Relaxed structures: Cs4SSe

In Cs4SSe, every Cs atom was replaced by Na, K or Rb. Each began in the structure of Cs4SSe, and the atoms and the lattice relaxed within its symmetry.

Cs4SSe (R-3m), relaxed in PBEsol (VASP):
{"group": "R-3m", "cell": {"a": 5.77, "c": 28.287}, "sites": [["Cs", "6c", 0, 0, 0.1272], ["Cs", "6c", 0, 0, 0.3775], ["S", "3b", 0, 0, 0.5], ["Se", "3a", 0, 0, 0]]}

Na4SSe (R-3m), relaxed in r2SCAN (VASP):
{"group": "R-3m", "cell": {"a": 4.688, "c": 22.976}, "sites": [["Na", "6c", 0, 0, 0.1272], ["Na", "6c", 0, 0, 0.3777], ["S", "3b", 0, 0, 0.5], ["Se", "3a", 0, 0, 0]]}

Na4SSe (R-3m), relaxed in PBEsol (VASP):
{"group": "R-3m", "cell": {"a": 4.691, "c": 22.973}, "sites": [["Na", "6c", 0, 0, 0.1276], ["Na", "6c", 0, 0, 0.3777], ["S", "3b", 0, 0, 0.5], ["Se", "3a", 0, 0, 0]]}

K4SSe (R-3m), relaxed in r2SCAN (VASP):
{"group": "R-3m", "cell": {"a": 5.338, "c": 26.133}, "sites": [["K", "6c", 0, 0, 0.1275], ["K", "6c", 0, 0, 0.3775], ["S", "3b", 0, 0, 0.5], ["Se", "3a", 0, 0, 0]]}

K4SSe (R-3m), relaxed in PBEsol (VASP):
{"group": "R-3m", "cell": {"a": 5.29, "c": 25.913}, "sites": [["K", "6c", 0, 0, 0.1274], ["K", "6c", 0, 0, 0.3775], ["S", "3b", 0, 0, 0.5], ["Se", "3a", 0, 0, 0]]}

Rb4SSe (R-3m), relaxed in r2SCAN (VASP):
{"group": "R-3m", "cell": {"a": 5.595, "c": 27.416}, "sites": [["Rb", "6c", 0, 0, 0.1274], ["Rb", "6c", 0, 0, 0.3775], ["S", "3b", 0, 0, 0.5], ["Se", "3a", 0, 0, 0]]}

Rb4SSe (R-3m), held on the lattice of Cs4SSe, relaxed in r2SCAN (VASP):
{"group": "R-3m", "cell": {"a": 5.874, "c": 28.803}, "sites": [["Rb", "6c", 0, 0, 0.1271], ["Rb", "6c", 0, 0, 0.3773], ["S", "3b", 0, 0, 0.5], ["Se", "3a", 0, 0, 0]]}

Rb4SSe (R-3m), held on the lattice of Cs4SSe, relaxed in PBEsol (VASP):
{"group": "R-3m", "cell": {"a": 5.77, "c": 28.288}, "sites": [["Rb", "6c", 0, 0, 0.1272], ["Rb", "6c", 0, 0, 0.3773], ["S", "3b", 0, 0, 0.5], ["Se", "3a", 0, 0, 0]]}
